Relaxed structures: InN

In InN, every In atom was replaced by Sc, Ti or Ga. Each began in the structure of InN, and the atoms and the lattice relaxed within its symmetry.

InN (Fm-3m), relaxed in WC (ABINIT):
{"group": "Fm-3m", "cell": {"a": 4.653}, "sites": [["In", "4b", 0, 0, 0.5], ["N", "4a", 0, 0, 0]]}

GaN (Fm-3m), relaxed in SCAN (VASP):
{"group": "Fm-3m", "cell": {"a": 4.214}, "sites": [["Ga", "4b", 0, 0, 0.5], ["N", "4a", 0, 0, 0]]}

TiN (Fm-3m), held on the lattice of InN, relaxed in r2SCAN (VASP):
{"group": "Fm-3m", "cell": {"a": 4.662}, "sites": [["N", "4a", 0, 0, 0], ["Ti", "4b", 0, 0, 0.5]]}

TiN (Fm-3m), held on the lattice of InN, relaxed in WC (ABINIT):
{"group": "Fm-3m", "cell": {"a": 4.653}, "sites": [["N", "4a", 0, 0, 0], ["Ti", "4b", 0, 0, 0.5]]}

TiN (Fm-3m), held on the lattice of InN, relaxed in SCAN (VASP):
{"group": "Fm-3m", "cell": {"a": 4.651}, "sites": [["N", "4a", 0, 0, 0], ["Ti", "4b", 0, 0, 0.5]]}
